ScV2BSi (Cmcm)

The starting structure is that of TbRe2SiC (Cmcm), with Re replaced by V, C replaced by B, and Tb replaced by Sc.

VASP relaxed the atoms and the lattice in PBE, with PBE PAW potentials (B, Si, Sc_sv, V_pv), a 520 eV cutoff, Gaussian smearing of 0.1 eV and 8×8×4 k-points along the computed cell's own vectors. The spins are collinear and spin–orbit coupling is left out, so no moment has an orbital part. An atom's moment is the part within a sphere round it, so the atoms' moments needn't add up to the cell's.

Computing times, on virtual CPUs of a shared Intel Xeon server
Method | k-points | Work | Runs | Total CPU time
PBE (VASP) | 8×8×4 | 1 cell of 10 atoms, relaxed | 7 | 3.7 h
A total includes any relaxation, mostly from another method's geometry, and further runs for band edges, spin states, other properties or references, whose cells and meshes can differ.

The atoms moved far, or the cell changed much in shape, as it relaxed. So its bonds may not be those of the starting structure. The PBE formation energy is against the pure elements, each relaxed by the same method, and has no fitted corrections. In a test on known compounds, such values lay typically 0.05 eV per atom from measured enthalpies, and over 0.18 in one case of ten. It doesn't show whether the crystal is stable against other compounds.

Net spin moment of the 10-atom cell: PBE gives 0.00 μB
Formation energy: PBE gives −0.276 eV/atom
Volume: PBE gives 14.58 Å³ per atom

In PBE the state given has no atom with a moment of 0.1 μB or more, and no gap or one of under 0.1 eV. Its spins started with sizes of 2.5 μB on V. The crystal was first relaxed from a start with parallel spins, and two other patterns of signs were then tried at that geometry. Both ended with much the same moments as the first. An order that wasn't tried may lie lower. The relaxation kept the symmetry of the atoms and their starting spins. Any distortions of under 0.02 Å were then averaged out.

The crystal is orthorhombic, Cmcm (No. 63), with a = 3.333 Å, b = 11.637 Å, c = 7.519 Å. These and the sites are of the conventional cell, and the computed one has 10 atoms.

Element | Site | Position | Spin moment in PBE (μB)
B | 4a | 0, 0, 0 | 0.00
Si | 4c | 0, 0.2353, 3/4 | 0.00
Sc | 4c | 0, 0.4674, 1/4 | 0.00
V | 8f | 0, 0.1718, 0.0633 | 0.00